Relaxed structures: GdOCl

A uniaxial stress strained GdOCl along [001]. Positive strain is tensile. The atoms and the rest of the lattice relaxed, so that the only stress is the imposed one.

GdOCl (P4/nmm), spin-polarized, relaxed in PBEsol (VASP):
{"group": "P4/nmm", "origin": 2, "cell": {"a": 3.903, "c": 6.642}, "sites": [["Cl", "2c", 0.25, 0.25, 0.3721], ["Gd", "2c", 0.25, 0.25, 0.827], ["O", "2a", 0.25, 0.75, 0]]}

GdOCl (P4/nmm), spin-polarized, relaxed in GAM (VASP):
{"group": "P4/nmm", "origin": 2, "cell": {"a": 4.022, "c": 6.852}, "sites": [["Cl", "2c", 0.25, 0.25, 0.371], ["Gd", "2c", 0.25, 0.25, 0.8315], ["O", "2a", 0.25, 0.75, 0]]}

GdOCl (P4/nmm), spin-polarized, relaxed in r2SCAN (VASP):
{"group": "P4/nmm", "origin": 2, "cell": {"a": 3.935, "c": 6.746}, "sites": [["Cl", "2c", 0.25, 0.25, 0.3701], ["Gd", "2c", 0.25, 0.25, 0.8291], ["O", "2a", 0.25, 0.75, 0]]}

GdOCl (P4/nmm), -3% uniaxial strain along [001], spin-polarized, relaxed in PBEsol (VASP):
{"group": "P4/nmm", "origin": 2, "cell": {"a": 3.94, "c": 6.443}, "sites": [["Cl", "2c", 0.25, 0.25, 0.374], ["Gd", "2c", 0.25, 0.25, 0.826], ["O", "2a", 0.25, 0.75, 0]]}

GdOCl (P4/nmm), -3% uniaxial strain along [001], spin-polarized, relaxed in GAM (VASP):
{"group": "P4/nmm", "origin": 2, "cell": {"a": 4.062, "c": 6.651}, "sites": [["Cl", "2c", 0.25, 0.25, 0.3748], ["Gd", "2c", 0.25, 0.25, 0.8303], ["O", "2a", 0.25, 0.75, 0]]}

GdOCl (P4/nmm), -3% uniaxial strain along [001], spin-polarized, relaxed in r2SCAN (VASP):
{"group": "P4/nmm", "origin": 2, "cell": {"a": 3.974, "c": 6.54}, "sites": [["Cl", "2c", 0.25, 0.25, 0.373], ["Gd", "2c", 0.25, 0.25, 0.8279], ["O", "2a", 0.25, 0.75, 0]]}

GdOCl (P4/nmm), -1.5% uniaxial strain along [001], spin-polarized, relaxed in PBEsol (VASP):
{"group": "P4/nmm", "origin": 2, "cell": {"a": 3.921, "c": 6.542}, "sites": [["Cl", "2c", 0.25, 0.25, 0.3733], ["Gd", "2c", 0.25, 0.25, 0.8263], ["O", "2a", 0.25, 0.75, 0]]}

GdOCl (P4/nmm), -1.5% uniaxial strain along [001], spin-polarized, relaxed in GAM (VASP):
{"group": "P4/nmm", "origin": 2, "cell": {"a": 4.04, "c": 6.753}, "sites": [["Cl", "2c", 0.25, 0.25, 0.373], ["Gd", "2c", 0.25, 0.25, 0.8307], ["O", "2a", 0.25, 0.75, 0]]}

GdOCl (P4/nmm), -1.5% uniaxial strain along [001], spin-polarized, relaxed in r2SCAN (VASP):
{"group": "P4/nmm", "origin": 2, "cell": {"a": 3.955, "c": 6.641}, "sites": [["Cl", "2c", 0.25, 0.25, 0.3718], ["Gd", "2c", 0.25, 0.25, 0.8283], ["O", "2a", 0.25, 0.75, 0]]}

GdOCl (P4/nmm), +1.5% uniaxial strain along [001], spin-polarized, relaxed in PBEsol (VASP):
{"group": "P4/nmm", "origin": 2, "cell": {"a": 3.887, "c": 6.742}, "sites": [["Cl", "2c", 0.25, 0.25, 0.3704], ["Gd", "2c", 0.25, 0.25, 0.828], ["O", "2a", 0.25, 0.75, 0]]}

GdOCl (P4/nmm), +1.5% uniaxial strain along [001], spin-polarized, relaxed in GAM (VASP):
{"group": "P4/nmm", "origin": 2, "cell": {"a": 4.004, "c": 6.959}, "sites": [["Cl", "2c", 0.25, 0.25, 0.3685], ["Gd", "2c", 0.25, 0.25, 0.8327], ["O", "2a", 0.25, 0.75, 0]]}

GdOCl (P4/nmm), +1.5% uniaxial strain along [001], spin-polarized, relaxed in r2SCAN (VASP):
{"group": "P4/nmm", "origin": 2, "cell": {"a": 3.921, "c": 6.843}, "sites": [["Cl", "2c", 0.25, 0.25, 0.3683], ["Gd", "2c", 0.25, 0.25, 0.8304], ["O", "2a", 0.25, 0.75, 0]]}

GdOCl (P4/nmm), +3% uniaxial strain along [001], spin-polarized, relaxed in PBEsol (VASP):
{"group": "P4/nmm", "origin": 2, "cell": {"a": 3.872, "c": 6.841}, "sites": [["Cl", "2c", 0.25, 0.25, 0.3683], ["Gd", "2c", 0.25, 0.25, 0.8293], ["O", "2a", 0.25, 0.75, 0]]}

GdOCl (P4/nmm), +3% uniaxial strain along [001], spin-polarized, relaxed in GAM (VASP):
{"group": "P4/nmm", "origin": 2, "cell": {"a": 3.988, "c": 7.062}, "sites": [["Cl", "2c", 0.25, 0.25, 0.3657], ["Gd", "2c", 0.25, 0.25, 0.8341], ["O", "2a", 0.25, 0.75, 0]]}

GdOCl (P4/nmm), +3% uniaxial strain along [001], spin-polarized, relaxed in r2SCAN (VASP):
{"group": "P4/nmm", "origin": 2, "cell": {"a": 3.907, "c": 6.944}, "sites": [["Cl", "2c", 0.25, 0.25, 0.3659], ["Gd", "2c", 0.25, 0.25, 0.8317], ["O", "2a", 0.25, 0.75, 0]]}

GdOCl (P4/nmm), +3% uniaxial strain along [001], other dimensions held, spin-polarized, relaxed in PBEsol (VASP):
{"group": "P4/nmm", "origin": 2, "cell": {"a": 3.903, "c": 6.841}, "sites": [["Cl", "2c", 0.25, 0.25, 0.368], ["Gd", "2c", 0.25, 0.25, 0.8308], ["O", "2a", 0.25, 0.75, 0]]}

GdOCl (P4/nmm), +3% uniaxial strain along [001], other dimensions held, spin-polarized, relaxed in GAM (VASP):
{"group": "P4/nmm", "origin": 2, "cell": {"a": 4.021, "c": 7.062}, "sites": [["Cl", "2c", 0.25, 0.25, 0.3652], ["Gd", "2c", 0.25, 0.25, 0.8357], ["O", "2a", 0.25, 0.75, 0]]}

GdOCl (P4/nmm), +3% uniaxial strain along [001], other dimensions held, spin-polarized, relaxed in r2SCAN (VASP):
{"group": "P4/nmm", "origin": 2, "cell": {"a": 3.937, "c": 6.944}, "sites": [["Cl", "2c", 0.25, 0.25, 0.3654], ["Gd", "2c", 0.25, 0.25, 0.8331], ["O", "2a", 0.25, 0.75, 0]]}
